Relaxed structures: Sc5InN6

In Sc5InN6, a fraction x of the In atoms was replaced by Ga. Every composition used one cell of 24 atoms with 2 of these sites, and the atoms and the lattice relaxed.

Sc5GaN6 (P2/m), relaxed in PBE (VASP):
{"group": "P2/m", "cell": {"a": 5.513, "b": 3.169, "c": 7.752, "beta": 90.81}, "sites": [["Ga", "1h", 0.5, 0.5, 0.5], ["N", "1a", 0, 0, 0], ["N", "1e", 0.5, 0.5, 0], ["N", "2m", 0.341, 0, 0.3395], ["N", "2n", 0.1602, 0.5, 0.6681], ["Sc", "1c", 0, 0, 0.5], ["Sc", "2m", 0.3317, 0, 0.8305], ["Sc", "2n", 0.1697, 0.5, 0.1686]]}
